Relaxed structures: Y2Ta2C3

Films of Y2Ta2C3 with (001) faces were cut to different thicknesses. Each has the bulk's composition, and bare surfaces. Indices refer to the conventional cell of the ordered crystal (C2/m). The in-plane lattice was held at the bulk's, and all atoms relaxed.

Y2Ta2C3 (C2/m), relaxed in PBEsol:
{"group": "C2/m", "cell": {"a": 11.608, "b": 3.36, "c": 5.735, "beta": 108.34}, "sites": [["C", "2a", 0, 0, 0], ["C", "4i", 0.2462, 0.5, 0.2697], ["Ta", "4i", 0.1479, 0, 0.3352], ["Y", "4i", 0.1115, 0.5, 0.8359]]}

The (001) surface of Y2Ta2C3 (C2/m), 5.4 Å film, relaxed in r2SCAN:
7
Lattice="3.3882 0 0 -1.6941 5.8623 0 0 0 16.6499" pbc="T T F"
Ta 1.694 2.93 6.612
C 0 1.765 6.832
Y 0 5.683 7.342
C 1.694 4.039 8.325
Y 0 2.396 9.308
C 1.694 0.452 9.817
Ta 1.694 5.148 10.038

The (001) surface of Y2Ta2C3 (C2/m), 5.4 Å film, relaxed in PBEsol:
7
Lattice="3.3603 0 0 -1.6801 5.8041 0 0 0 16.6499" pbc="T T F"
Ta 1.68 2.9 6.609
C 0 1.722 6.84
Y 0 5.623 7.372
C 1.68 3.999 8.325
Y 0 2.376 9.278
C 1.68 0.472 9.809
Ta 1.68 5.099 10.041

The (001) surface of Y2Ta2C3 (C2/m), 10.9 Å film, relaxed in r2SCAN:
14
Lattice="3.3882 0 0 -1.6941 5.8623 0 0 0 22.0938" pbc="T T F"
Ta 1.694 2.957 6.608
C 0 1.787 6.804
Y 0 5.72 7.408
C 1.694 4.05 8.292
Y 0 2.452 9.283
C 1.694 0.572 9.77
Ta 1.694 5.179 10.168
Ta 1.694 1.077 11.925
C 1.694 5.683 12.324
Y 0 3.804 12.811
C 1.694 2.206 13.801
Y 0 0.536 14.686
C 0 4.469 15.29
Ta 1.694 3.299 15.486

The (001) surface of Y2Ta2C3 (C2/m), 10.9 Å film, relaxed in PBEsol:
14
Lattice="3.3603 0 0 -1.6801 5.8041 0 0 0 22.0938" pbc="T T F"
Ta 1.68 2.916 6.621
C 0 1.737 6.835
Y 0 5.648 7.449
C 1.68 3.998 8.31
Y 0 2.416 9.28
C 1.68 0.574 9.775
Ta 1.68 5.119 10.178
Ta 1.68 1.075 11.916
C 1.68 5.62 12.319
Y 0 3.777 12.814
C 1.68 2.196 13.784
Y 0 0.545 14.645
C 0 4.457 15.259
Ta 1.68 3.277 15.473

The (001) surface of Y2Ta2C3 (C2/m), 16.3 Å film, relaxed in r2SCAN:
21
Lattice="3.3882 0 0 -1.6941 5.8623 0 0 0 27.5376" pbc="T T F"
Ta 1.694 2.974 6.589
C 0 1.804 6.789
Y 0 5.735 7.385
C 1.694 4.065 8.274
Y 0 2.475 9.265
C 1.694 0.589 9.756
Ta 1.694 5.208 10.148
Ta 1.694 1.114 11.936
C 1.694 5.702 12.285
Y 0 3.833 12.863
C 1.694 2.216 13.769
Y 0 0.6 14.674
C 0 4.593 15.252
Ta 1.694 3.319 15.602
Ta 0 5.087 17.389
C 1.694 3.844 17.782
Y 0 1.958 18.273
C 1.694 0.368 19.263
Y 1.694 4.56 20.152
C 0 2.628 20.748
Ta 1.694 1.459 20.948

The (001) surface of Y2Ta2C3 (C2/m), 16.3 Å film, relaxed in PBEsol:
21
Lattice="3.3603 0 0 -1.6801 5.8041 0 0 0 27.5376" pbc="T T F"
Ta 1.68 2.918 6.62
C 0 1.739 6.839
Y 0 5.648 7.444
C 1.68 3.998 8.31
Y 0 2.424 9.281
C 1.68 0.575 9.779
Ta 1.68 5.131 10.176
Ta 1.68 1.095 11.941
C 1.68 5.627 12.302
Y 0 3.793 12.879
C 1.68 2.194 13.769
Y 0 0.596 14.658
C 0 4.566 15.236
Ta 1.68 3.294 15.597
Ta 0 5.062 17.362
C 1.68 3.814 17.759
Y 0 1.965 18.257
C 1.68 0.391 19.227
Y 1.68 4.545 20.093
C 0 2.65 20.699
Ta 1.68 1.471 20.917
